Computed properties of PdPtAu2 (P-6m2)

PdPtAu2 was modelled from PtAu (R-3m) by relaxing it anew from a structure of space group P-6m2, then making a 1 + 1 superlattice of Pt and Pd (0001) planes.

We optimised the atoms and lattice with plane-wave LDA in VASP, keeping the symmetry. For comparison we relaxed it with the machine-learned potential PET-OMat-S, r2SCAN (GPAW) and PBEsol (our DFT code).

Computing times, on virtual CPUs of a shared Intel Xeon (Granite Rapids) server
Method | k-points | One run
LDA (VASP) | 15×15×4 | not given
PBEsol (our DFT code) | 15×15×4 | 14 s on 1 CPU
r2SCAN (GPAW) | 15×15×4 | not given
PET-OMat-S | n/a | under 1 s on 1 CPU
One run is the wall time to compute the 4-atom cell from scratch, at fixed geometry with those k-points, plus any analysis of its bands, orbitals and charges, which differs between methods.

The density of states is a broadened average over interpolated bands, and can be 20% or more from the value at the Fermi level itself.

Formation energy (eV/atom): LDA gives 0.009, PET-OMat-S gives −0.013, r2SCAN gives 0.005, PBEsol gives 0.008
Volume per atom (Å³): LDA gives 15.60, PET-OMat-S gives 16.66, r2SCAN gives 16.52, PBEsol gives 15.89
Bulk modulus (GPa): LDA gives 227, PET-OMat-S gives 166, PBEsol gives 208
Density of states within 0.4 eV of E_F (states/eV per atom): LDA gives 0.64, r2SCAN gives 0.59, PBEsol gives 0.65
Shear modulus (GPa): LDA gives 55, PET-OMat-S gives 36, PBEsol gives 53

It has no band gap in LDA, and the states at the Fermi level are mainly Pd d and Pt d.

At 0 K, LDA finds no imaginary vibration at the zone centre.

data_PdPtAu2
_symmetry_space_group_name_H-M 'P-6m2'
_symmetry_Int_Tables_number 187
_cell_length_a 2.77
_cell_length_b 2.77
_cell_length_c 9.389
_cell_angle_alpha 90
_cell_angle_beta 90
_cell_angle_gamma 120
loop_
_atom_site_label
_atom_site_fract_x
_atom_site_fract_y
_atom_site_fract_z
Pd1 0.6667 0.3333 0
Pt1 0.6667 0.3333 0.5
Au1 0 0 0.2462